Computed properties of SrTa2Pt2 (I4/mmm)

SrTa2Pt2 was modelled from SrZr2Pt2 (I4/mmm) by replacing Zr by Ta.

How was it computed?
Structure relaxed by r2SCAN in our DFT code. Relaxed separately: PBEsol (our DFT code).

Computing times, on virtual CPUs of a shared AMD EPYC server
Method | k-points | One run
r2SCAN (our DFT code) | 9×9×9 | 51 s on 1 CPU
PBEsol (our DFT code) | 9×9×9 | 29 s on 1 CPU
MS2 (GPAW) | 9×9×9 | not given
MS1 (VASP) | 9×9×9 | not given
HSE06 (our DFT code) | 7×7×7 | 46 s on 4 CPUs
HSE12s (our DFT code) | 7×7×7 | 58 s on 4 CPUs
One run is the wall time to compute the 5-atom cell from scratch, at fixed geometry with those k-points, plus any analysis of its bands, orbitals and charges, which differs between methods.

The plasma energy is the unscreened one, from the bands' slopes on the Fermi surface, which was sampled on a fine grid of its own, and not on the k-mesh. It is not the plasmon's energy, which is shifted by transitions between bands. Among metals that have been measured, Drude fits to optical data mostly come within 10% of such values for simple and noble metals. They are up to about 40% lower for transition metals and their compounds, and lower still for strongly correlated ones. The mean over directions is a root mean square. Spin-orbit coupling can matter with Pt and Ta: in tests on metals with 5d elements, it lowered the plasma energy by 5% typically and 17% at most. The resistivity is only the part that phonons cause in a perfect, ordered crystal, by the Boltzmann equation with harmonic phonons and no thermal expansion. In tests, half of 74 compounds measured 1.1 to 2 times r2SCAN's value, or 1.2 to 2.1 times PBEsol's, in part from their defects. A quarter measured more, carbides often several times as much, and a few about a third less than was computed. Spin-orbit coupling is left out, and can matter with Pt or Ta: in tests with Ta, W, Re, Ir and Pt, leaving it out put the resistivity 4 to 36% low. The mean over directions is the inverse of the mean conductivity, and is near a polycrystal's value.

Where are the atoms?
data_SrTa2Pt2
_symmetry_space_group_name_H-M 'I4/mmm'
_symmetry_Int_Tables_number 139
_cell_length_a 4.574
_cell_length_b 4.574
_cell_length_c 10.566
_cell_angle_alpha 90
_cell_angle_beta 90
_cell_angle_gamma 90
loop_
_atom_site_label
_atom_site_fract_x
_atom_site_fract_y
_atom_site_fract_z
Sr1 0 0 0
Ta1 0 0.5 0.25
Pt1 0 0 0.3663

What is known of its stability?
At 0 K, r2SCAN finds no imaginary vibration in a supercell of 135 atoms.

What does the calculation predict?
Property | r2SCAN | PBEsol
Formation energy (eV/atom) | −0.406 | −0.305
Volume per atom (Å³) | 22.11 | 21.60
Resistivity from phonons at 300 K (mean over directions), in μΩ cm | 15.7 | 17.8
Drude plasma energy (mean over directions), in eV | 4.19 | 4.10

It has no band gap in r2SCAN. It has none in HSE06 or HSE12s either.